Relaxed structures: Co3GaAl2

In Co3GaAl2, every Ga atom was replaced by Ge or In. Each began in the structure of Co3GaAl2, and the atoms and the lattice relaxed within its symmetry.

Co3GaAl2 (P4/mmm), relaxed in LDA (VASP):
{"group": "P4/mmm", "cell": {"a": 2.806, "c": 8.391}, "sites": [["Al", "2h", 0.5, 0.5, 0.1659], ["Co", "1a", 0, 0, 0], ["Co", "2g", 0, 0, 0.3339], ["Ga", "1d", 0.5, 0.5, 0.5]]}

Co3GaAl2 (P4/mmm), relaxed in rSCAN (VASP):
{"group": "P4/mmm", "cell": {"a": 2.828, "c": 8.467}, "sites": [["Al", "2h", 0.5, 0.5, 0.1655], ["Co", "1a", 0, 0, 0], ["Co", "2g", 0, 0, 0.3328], ["Ga", "1d", 0.5, 0.5, 0.5]]}

Co3GaAl2 (P4/mmm), relaxed in r2SCAN-L (VASP):
{"group": "P4/mmm", "cell": {"a": 2.837, "c": 8.503}, "sites": [["Al", "2h", 0.5, 0.5, 0.1653], ["Co", "1a", 0, 0, 0], ["Co", "2g", 0, 0, 0.3325], ["Ga", "1d", 0.5, 0.5, 0.5]]}

Co3GaAl2 (P4/mmm), relaxed in HSEsol (our DFT code):
{"group": "P4/mmm", "cell": {"a": 2.798, "c": 8.384}, "sites": [["Al", "2h", 0.5, 0.5, 0.1657], ["Co", "1a", 0, 0, 0], ["Co", "2g", 0, 0, 0.3321], ["Ga", "1d", 0.5, 0.5, 0.5]]}

Co3GeAl2 (P4/mmm), spin-polarized, relaxed in PBEsol (our DFT code):
{"group": "P4/mmm", "cell": {"a": 2.846, "c": 8.471}, "sites": [["Al", "2h", 0.5, 0.5, 0.1641], ["Co", "1a", 0, 0, 0], ["Co", "2g", 0, 0, 0.34], ["Ge", "1d", 0.5, 0.5, 0.5]]}

Co3GeAl2 (P4/mmm), spin-polarized, relaxed in rSCAN (VASP):
{"group": "P4/mmm", "cell": {"a": 2.852, "c": 8.47}, "sites": [["Al", "2h", 0.5, 0.5, 0.1636], ["Co", "1a", 0, 0, 0], ["Co", "2g", 0, 0, 0.3395], ["Ge", "1d", 0.5, 0.5, 0.5]]}

Co3GeAl2 (P4/mmm), spin-polarized, relaxed in r2SCAN-L (VASP):
{"group": "P4/mmm", "cell": {"a": 2.875, "c": 8.442}, "sites": [["Al", "2h", 0.5, 0.5, 0.1636], ["Co", "1a", 0, 0, 0], ["Co", "2g", 0, 0, 0.3389], ["Ge", "1d", 0.5, 0.5, 0.5]]}

Co3GeAl2 (P4/mmm), spin-polarized, relaxed in HSE06 (our DFT code):
{"group": "P4/mmm", "cell": {"a": 2.859, "c": 8.528}, "sites": [["Al", "2h", 0.5, 0.5, 0.1633], ["Co", "1a", 0, 0, 0], ["Co", "2g", 0, 0, 0.3405], ["Ge", "1d", 0.5, 0.5, 0.5]]}

Co3GeAl2 (P4/mmm), spin-polarized, relaxed in HSEsol (our DFT code):
{"group": "P4/mmm", "cell": {"a": 2.827, "c": 8.447}, "sites": [["Al", "2h", 0.5, 0.5, 0.1637], ["Co", "1a", 0, 0, 0], ["Co", "2g", 0, 0, 0.3402], ["Ge", "1d", 0.5, 0.5, 0.5]]}

Co3GeAl2 (P4/mmm), spin-polarized, relaxed in LDA (CP2K):
{"group": "P4/mmm", "cell": {"a": 2.819, "c": 8.332}, "sites": [["Al", "2h", 0.5, 0.5, 0.1643], ["Co", "1a", 0, 0, 0], ["Co", "2g", 0, 0, 0.3393], ["Ge", "1d", 0.5, 0.5, 0.5]]}

Co3InAl2 (P4/mmm), relaxed in PBEsol (our DFT code):
{"group": "P4/mmm", "cell": {"a": 2.857, "c": 9.086}, "sites": [["Al", "2h", 0.5, 0.5, 0.1557], ["Co", "1a", 0, 0, 0], ["Co", "2g", 0, 0, 0.3059], ["In", "1d", 0.5, 0.5, 0.5]]}

Co3InAl2 (P4/mmm), relaxed in LDA (VASP):
{"group": "P4/mmm", "cell": {"a": 2.831, "c": 9.005}, "sites": [["Al", "2h", 0.5, 0.5, 0.1558], ["Co", "1a", 0, 0, 0], ["Co", "2g", 0, 0, 0.3062], ["In", "1d", 0.5, 0.5, 0.5]]}

Co3InAl2 (P4/mmm), relaxed in rSCAN (VASP):
{"group": "P4/mmm", "cell": {"a": 2.86, "c": 9.09}, "sites": [["Al", "2h", 0.5, 0.5, 0.1553], ["Co", "1a", 0, 0, 0], ["Co", "2g", 0, 0, 0.3044], ["In", "1d", 0.5, 0.5, 0.5]]}

Co3InAl2 (P4/mmm), relaxed in r2SCAN-L (VASP):
{"group": "P4/mmm", "cell": {"a": 2.868, "c": 9.142}, "sites": [["Al", "2h", 0.5, 0.5, 0.1547], ["Co", "1a", 0, 0, 0], ["Co", "2g", 0, 0, 0.3037], ["In", "1d", 0.5, 0.5, 0.5]]}

Co3InAl2 (P4/mmm), relaxed in HSE06 (our DFT code):
{"group": "P4/mmm", "cell": {"a": 2.854, "c": 9.052}, "sites": [["Al", "2h", 0.5, 0.5, 0.1555], ["Co", "1a", 0, 0, 0], ["Co", "2g", 0, 0, 0.3025], ["In", "1d", 0.5, 0.5, 0.5]]}

Co3InAl2 (P4/mmm), relaxed in HSEsol (our DFT code):
{"group": "P4/mmm", "cell": {"a": 2.831, "c": 8.963}, "sites": [["Al", "2h", 0.5, 0.5, 0.1558], ["Co", "1a", 0, 0, 0], ["Co", "2g", 0, 0, 0.3037], ["In", "1d", 0.5, 0.5, 0.5]]}
